Relaxed structures: Ga5Al2Sb7

In Ga5Al2Sb7, one Ga atom in 15 (site 5 of 5) was replaced by Ge, In or Sn. All runs used one cell of 42 atoms, in which the atoms and the lattice relaxed.

Ga5Al2Sb7 (Cm), relaxed in PBEsol:
{"group": "Cm", "cell": {"a": 7.499, "b": 4.328, "c": 24.871, "beta": 95.76}, "sites": [["Al", "2a", 0.1428, 0, 0.4285], ["Al", "2a", 0.2857, 0, 0.8573], ["Ga", "2a", 0.0002, 0, 0.0005], ["Ga", "2a", 0.0713, 0.5, 0.7139], ["Ga", "2a", 0.2142, 0.5, 0.1429], ["Ga", "2a", 0.3572, 0.5, 0.5717], ["Ga", "2a", 0.4283, 0, 0.2851], ["Sb", "2a", 0.0358, 0.5, 0.6072], ["Sb", "2a", 0.1069, 0, 0.3208], ["Sb", "2a", 0.1788, 0.5, 0.036], ["Sb", "2a", 0.2499, 0, 0.7496], ["Sb", "2a", 0.3216, 0.5, 0.4646], ["Sb", "2a", 0.3928, 0, 0.1783], ["Sb", "2a", 0.4644, 0.5, 0.8935]]}

Ga5Al2Sb7 (started in Cm), relaxed in HSE06:
{"group": "R3m", "cell": {"a": 4.348, "c": 74.531}, "sites": [["Al", "3a", 0, 0, 0.1429], ["Al", "3a", 0, 0, 0.2858], ["Ga", "3a", 0, 0, 0.0002], ["Ga", "3a", 0, 0, 0.4285], ["Ga", "3a", 0, 0, 0.5714], ["Ga", "3a", 0, 0, 0.7144], ["Ga", "3a", 0, 0, 0.8573], ["Sb", "3a", 0, 0, 0.1071], ["Sb", "3a", 0, 0, 0.25], ["Sb", "3a", 0, 0, 0.3929], ["Sb", "3a", 0, 0, 0.5358], ["Sb", "3a", 0, 0, 0.6787], ["Sb", "3a", 0, 0, 0.8216], ["Sb", "3a", 0, 0, 0.9645]]}

Ge substituting for Ga (site 5 of 5) in Ga5Al2Sb7 (Cm), 1 in 15, relaxed in PBEsol:
42
Lattice="6.5274 -3.7726 -0.0015 6.5239 3.7666 -0.0029 2.1662 1.2506 24.6841" pbc="T T T"
Sb 4.351 -0.004 2.624
Sb 8.7 -0.002 2.623
Sb 6.526 3.768 2.623
Al 10.876 1.249 3.497
Al 2.18 1.259 3.499
Al 6.523 1.256 3.498
Sb 2.131 1.23 6.177
Sb 6.566 1.224 6.177
Sb 10.87 1.302 6.175
Ge 4.348 2.51 7.034
Ga 6.527 -1.262 7.106
Ga 8.698 2.51 7.104
Sb 6.521 -1.263 9.731
Sb 4.34 2.506 9.719
Sb 8.695 2.507 9.73
Ga 4.346 -0.013 10.574
Ga 8.689 -0.002 10.572
Ga 6.523 3.766 10.568
Sb 4.344 0.001 13.224
Sb 8.7 -0.011 13.222
Sb 6.511 3.759 13.218
Al 6.523 1.249 14.108
Al 2.165 1.25 14.108
Al 10.87 1.252 14.107
Sb 6.521 1.249 16.772
Sb 2.165 1.25 16.771
Sb 10.87 1.25 16.771
Ga 6.521 -1.262 17.643
Ga 4.343 2.507 17.637
Ga 8.695 2.506 17.642
Sb 6.519 -1.263 20.287
Sb 4.341 2.506 20.283
Sb 8.693 2.504 20.285
Ga 4.344 -0.005 21.141
Ga 8.695 -0.008 21.139
Ga 6.517 3.762 21.14
Sb 4.344 -0.006 23.791
Sb 8.694 -0.008 23.789
Sb 6.517 3.762 23.79
Ga 6.52 1.249 24.643
Ga 10.869 1.249 24.641
Ga 2.169 1.252 24.644

In substituting for Ga (site 5 of 5) in Ga5Al2Sb7 (Cm), 1 in 15, relaxed in PBEsol:
42
Lattice="6.5131 -3.7587 -0.0003 6.5145 3.7611 -0.0007 2.1695 1.2525 24.8219" pbc="T T T"
Sb 4.342 0.015 2.613
Sb 8.697 -0.006 2.613
Sb 6.502 3.754 2.613
Al 2.153 1.243 3.501
Al 6.531 1.244 3.5
Al 10.856 1.275 3.499
Sb 2.07 1.195 6.162
Sb 6.616 1.196 6.161
Sb 10.857 1.373 6.161
Ga 6.513 -1.252 7.108
In 4.342 2.507 7.094
Ga 8.685 2.508 7.107
Sb 6.513 -1.252 9.76
Sb 8.685 2.508 9.76
Sb 4.342 2.507 9.878
Ga 4.341 -0.018 10.672
Ga 8.669 0.01 10.671
Ga 6.529 3.769 10.67
Sb 4.342 -0.011 13.323
Sb 8.674 0.007 13.322
Sb 6.523 3.766 13.321
Al 10.856 1.247 14.209
Al 2.176 1.256 14.209
Al 6.506 1.258 14.209
Sb 2.172 1.254 16.875
Sb 6.509 1.257 16.875
Sb 10.856 1.25 16.875
Ga 6.512 -1.251 17.75
Ga 8.685 2.506 17.749
Ga 4.34 2.506 17.76
Sb 6.512 -1.251 20.393
Sb 4.339 2.505 20.4
Sb 8.686 2.506 20.393
Ga 4.341 -0.002 21.272
Ga 8.682 0.001 21.272
Ga 6.514 3.761 21.257
Sb 4.341 -0.001 23.918
Sb 8.683 0.001 23.917
Sb 6.514 3.761 23.897
Ga 10.861 1.25 24.784
Ga 6.512 1.261 24.784
Ga 8.678 5.01 24.784

In substituting for Ga (site 5 of 5) in Ga5Al2Sb7 (Cm), 1 in 15, relaxed in HSE06:
42
Lattice="6.5427 -3.7769 -0.0001 6.5431 3.7777 -0.0002 2.1805 1.2589 24.9202" pbc="T T T"
Sb 4.362 0.013 2.629
Sb 8.735 -0.006 2.629
Sb 6.532 3.771 2.629
Al 2.164 1.249 3.515
Al 6.56 1.25 3.514
Al 10.905 1.279 3.514
Sb 2.084 1.203 6.184
Sb 6.64 1.203 6.184
Sb 10.905 1.372 6.184
Ga 6.542 -1.259 7.13
In 4.362 2.518 7.124
Ga 8.724 2.518 7.13
Sb 6.543 -1.259 9.8
Sb 8.724 2.519 9.8
Sb 4.362 2.518 9.919
Ga 4.361 -0.018 10.715
Ga 8.708 0.009 10.715
Ga 6.558 3.786 10.714
Sb 4.362 -0.011 13.377
Sb 8.714 0.006 13.377
Sb 6.552 3.783 13.376
Al 2.186 1.262 14.263
Al 6.537 1.263 14.263
Al 10.905 1.253 14.262
Sb 2.183 1.26 16.937
Sb 6.54 1.262 16.937
Sb 10.905 1.256 16.937
Ga 6.542 -1.258 17.816
Ga 4.361 2.518 17.825
Ga 8.725 2.518 17.816
Sb 6.542 -1.257 20.473
Sb 4.36 2.517 20.479
Sb 8.725 2.518 20.473
Ga 6.543 3.778 21.344
Ga 4.361 -0.001 21.355
Ga 8.722 0.001 21.355
Sb 4.362 0 24.016
Sb 8.723 0.001 24.016
Sb 6.543 3.778 24
Ga 6.542 1.266 24.888
Ga 10.91 1.256 24.888
Ga 8.718 5.033 24.888

Sn substituting for Ga (site 5 of 5) in Ga5Al2Sb7 (Cm), 1 in 15, relaxed in PBEsol:
42
Lattice="6.5539 -3.7917 -0.0021 6.5471 3.7799 -0.0042 2.1703 1.2531 24.7314" pbc="T T T"
Sb 4.368 0.006 2.592
Sb 8.743 -0.012 2.59
Sb 6.54 3.776 2.591
Al 10.918 1.266 3.45
Al 2.176 1.256 3.453
Al 6.562 1.25 3.452
Sb 2.041 1.178 6.13
Sb 6.686 1.169 6.13
Sb 10.909 1.414 6.128
Sn 4.365 2.52 7.049
Ga 6.553 -1.27 7.128
Ga 8.73 2.518 7.126
Sb 6.544 -1.273 9.763
Sb 8.724 2.512 9.761
Sb 4.352 2.512 9.876
Ga 4.361 -0.037 10.637
Ga 8.702 0.003 10.635
Ga 6.561 3.788 10.628
Sb 4.357 -0.014 13.287
Sb 8.72 -0.011 13.285
Sb 6.541 3.776 13.279
Al 10.909 1.244 14.161
Al 2.177 1.257 14.164
Al 6.539 1.254 14.163
Sb 10.908 1.245 16.824
Sb 2.172 1.254 16.826
Sb 6.539 1.252 16.826
Ga 6.544 -1.271 17.686
Ga 4.355 2.514 17.689
Ga 8.726 2.511 17.684
Sb 6.541 -1.272 20.33
Sb 4.351 2.512 20.333
Sb 8.723 2.509 20.328
Ga 4.358 -0.009 21.171
Ga 8.725 -0.013 21.169
Ga 6.538 3.775 21.157
Sb 4.356 -0.01 23.826
Sb 8.723 -0.014 23.824
Sb 6.537 3.774 23.808
Ga 10.912 1.245 24.65
Ga 2.169 1.252 24.654
Ga 6.54 1.256 24.652

Sn substituting for Ga (site 5 of 5) in Ga5Al2Sb7 (Cm), 1 in 15, relaxed in HSE06:
42
Lattice="6.5745 -3.7929 0.0006 6.5771 3.7973 0.0012 2.1957 1.2677 24.8793" pbc="T T T"
Sb 4.383 0.009 2.619
Sb 8.774 -0.001 2.62
Sb 6.569 3.793 2.619
Al 2.181 1.259 3.477
Al 6.584 1.261 3.48
Al 10.959 1.279 3.48
Sb 2.064 1.192 6.162
Sb 6.703 1.197 6.167
Sb 10.963 1.414 6.168
Sn 4.382 2.53 7.101
Ga 6.576 -1.263 7.16
Ga 8.769 2.533 7.16
Sb 6.579 -1.261 9.814
Sb 8.772 2.535 9.815
Sb 4.39 2.534 9.932
Ga 4.386 -0.027 10.707
Ga 8.744 0.019 10.708
Ga 6.607 3.814 10.709
Sb 4.387 -0.002 13.37
Sb 8.766 0.007 13.371
Sb 6.585 3.802 13.371
Al 2.197 1.269 14.25
Al 6.575 1.27 14.25
Al 10.962 1.266 14.251
Sb 2.197 1.268 16.919
Sb 6.578 1.27 16.92
Sb 10.964 1.268 16.92
Ga 6.577 -1.261 17.784
Ga 4.386 2.532 17.789
Ga 8.771 2.534 17.785
Sb 6.579 -1.26 20.445
Sb 4.387 2.533 20.449
Sb 8.773 2.535 20.446
Ga 4.386 0.002 21.305
Ga 8.77 0.005 21.306
Ga 6.58 3.799 21.297
Sb 4.387 0.003 23.974
Sb 8.771 0.005 23.975
Sb 6.581 3.799 23.962
Ga 2.19 1.264 24.813
Ga 6.578 1.274 24.813
Ga 10.967 1.267 24.814
